Relaxed structures: PdNi3In6

Films of PdNi3In6 with (11-20) faces were cut to different thicknesses. Each has the bulk's composition, and bare surfaces. The in-plane lattice was held at the bulk's, and all atoms relaxed.

The (11-20) surface of PdNi3In6 (P3m1), 4.4 Å film, relaxed in r2SCAN:
20
Lattice="10.7323 0 0 0 7.6656 0 0 0 15.2009" pbc="T T F"
In 5.315 1.18 6.238
In 10.722 1.306 6.234
In 8.908 3.933 6.444
In 3.401 3.872 6.516
Pd 6.135 3.852 6.547
In 1.89 6.315 6.486
In 7.3 6.384 6.481
Ni 10.009 6.4 6.746
Ni 0.735 3.885 6.782
Ni 4.612 6.311 6.772
Ni 0.735 0.052 8.419
Ni 4.612 2.479 8.429
Ni 10.009 2.567 8.455
In 3.401 0.039 8.685
Pd 6.135 0.02 8.654
In 1.89 2.482 8.715
In 7.3 2.551 8.72
In 8.908 0.1 8.757
In 5.315 5.013 8.963
In 10.722 5.139 8.967

The (11-20) surface of PdNi3In6 (P3m1), 4.4 Å film, relaxed in PBEsol:
20
Lattice="10.6744 0 0 0 7.6242 0 0 0 15.2009" pbc="T T F"
In 5.282 1.179 6.241
In 10.67 1.297 6.241
In 8.853 3.907 6.449
In 3.381 3.845 6.512
In 1.886 6.288 6.488
In 7.262 6.351 6.486
Pd 6.095 3.837 6.558
Ni 9.958 6.357 6.747
Ni 0.732 3.868 6.777
Ni 4.59 6.274 6.765
Ni 0.732 0.056 8.424
Ni 4.59 2.462 8.436
Ni 9.958 2.545 8.454
Pd 6.095 0.025 8.643
In 3.381 0.033 8.689
In 1.886 2.476 8.713
In 7.262 2.539 8.715
In 8.853 0.095 8.751
In 5.282 4.991 8.959
In 10.67 5.11 8.96

The (11-20) surface of PdNi3In6 (P3m1), 6.6 Å film, relaxed in r2SCAN:
30
Lattice="10.7323 0 0 0 7.6656 0 0 0 17.4018" pbc="T T F"
In 5.209 1.226 6.328
In 3.409 3.839 6.342
In 0.041 1.293 6.405
In 8.938 3.917 6.438
In 1.882 6.362 6.38
In 7.274 6.377 6.417
Pd 6.141 3.811 6.56
Ni 4.564 6.386 6.617
Ni 0.781 3.799 6.666
Ni 10.009 6.441 6.668
Pd 6.14 0.039 8.701
In 8.878 0.039 8.701
Ni 0.752 0.07 8.701
Ni 4.628 2.447 8.701
Ni 10.05 2.532 8.701
In 1.97 2.55 8.701
In 7.349 2.563 8.701
In 0.072 5.137 8.701
In 5.169 5.06 8.701
In 3.379 7.645 8.701
Ni 0.781 3.799 10.736
Ni 10.009 6.441 10.734
Pd 6.141 3.811 10.842
Ni 4.564 6.386 10.785
In 0.041 1.293 10.997
In 8.938 3.917 10.964
In 1.882 6.362 11.022
In 7.274 6.377 10.984
In 5.209 1.226 11.073
In 3.409 3.839 11.06

The (11-20) surface of PdNi3In6 (P3m1), 6.6 Å film, relaxed in PBEsol:
30
Lattice="10.6744 0 0 0 7.6242 0 0 0 17.4018" pbc="T T F"
In 5.186 1.221 6.335
In 3.39 3.817 6.35
In 0.043 1.286 6.411
In 1.875 6.331 6.393
In 7.236 6.344 6.433
In 8.884 3.891 6.452
Pd 6.105 3.795 6.564
Ni 4.543 6.346 6.622
Ni 0.778 3.784 6.67
Ni 9.952 6.402 6.673
Pd 6.099 0.036 8.701
In 8.826 0.039 8.701
Ni 0.745 0.072 8.701
Ni 4.609 2.432 8.701
In 1.963 2.541 8.701
In 7.307 2.55 8.701
Ni 9.997 2.518 8.701
In 5.14 5.03 8.701
In 0.072 5.11 8.701
In 3.36 7.603 8.701
Ni 0.778 3.784 10.732
Ni 9.952 6.402 10.728
Pd 6.105 3.795 10.837
Ni 4.543 6.346 10.78
In 0.043 1.286 10.991
In 8.884 3.891 10.95
In 1.875 6.331 11.009
In 7.236 6.344 10.969
In 5.186 1.221 11.067
In 3.39 3.817 11.052

The (11-20) surface of PdNi3In6 (P3m1), 8.8 Å film, relaxed in r2SCAN:
40
Lattice="10.7323 0 0 0 7.6656 0 0 0 19.6027" pbc="T T F"
In 5.247 1.221 6.293
In 0.02 1.289 6.396
In 3.415 3.85 6.368
In 8.933 3.931 6.397
In 1.866 6.33 6.383
In 7.27 6.385 6.373
Pd 6.13 3.822 6.527
Ni 4.578 6.379 6.598
Ni 0.755 3.823 6.684
Ni 10.02 6.418 6.671
In 7.33 2.559 8.627
In 3.407 7.659 8.621
Ni 0.775 0.022 8.702
Pd 6.164 0.012 8.724
In 8.891 0.005 8.678
Ni 4.596 2.503 8.679
In 1.933 2.564 8.679
Ni 10.017 2.557 8.694
In 5.217 5.092 8.708
In 0.025 5.124 8.764
In 0.025 1.291 10.839
In 5.217 1.259 10.894
Pd 6.164 3.845 10.879
In 8.891 3.838 10.925
Ni 0.775 3.854 10.9
Ni 4.596 6.336 10.924
In 1.933 6.396 10.924
Ni 10.017 6.39 10.909
In 3.407 3.827 10.982
In 7.33 6.392 10.976
Ni 10.02 2.585 12.932
Ni 0.755 7.656 12.919
Ni 4.578 2.546 13.005
Pd 6.13 7.654 13.076
In 3.415 0.018 13.234
In 8.933 0.098 13.206
In 1.866 2.497 13.219
In 7.27 2.553 13.229
In 0.02 5.122 13.207
In 5.247 5.054 13.31

The (11-20) surface of PdNi3In6 (P3m1), 8.8 Å film, relaxed in PBEsol:
40
Lattice="10.6744 0 0 0 7.6242 0 0 0 19.6027" pbc="T T F"
In 5.225 1.217 6.305
In 0.022 1.282 6.409
In 3.394 3.826 6.383
In 8.878 3.905 6.419
In 1.86 6.298 6.402
In 7.235 6.351 6.394
Pd 6.093 3.806 6.543
Ni 4.558 6.337 6.611
Ni 0.752 3.807 6.696
Ni 9.964 6.379 6.685
In 7.29 2.547 8.639
In 3.386 7.618 8.625
Ni 0.768 0.023 8.703
Pd 6.124 0.011 8.718
In 8.839 0.006 8.687
Ni 4.578 2.489 8.677
Ni 9.965 2.544 8.694
In 1.927 2.553 8.687
In 5.187 5.063 8.719
In 0.026 5.097 8.771
In 0.026 1.285 10.832
In 5.187 1.251 10.883
Ni 0.768 3.835 10.899
Pd 6.124 3.823 10.884
In 8.839 3.818 10.916
Ni 4.578 6.301 10.926
In 1.927 6.365 10.915
Ni 9.965 6.356 10.908
In 3.386 3.806 10.978
In 7.29 6.359 10.964
Ni 9.964 2.567 12.918
Ni 0.752 7.619 12.906
Ni 4.558 2.525 12.992
Pd 6.093 7.618 13.06
In 3.394 0.014 13.22
In 8.878 0.093 13.184
In 1.86 2.486 13.201
In 7.235 2.539 13.209
In 0.022 5.094 13.193
In 5.225 5.029 13.297
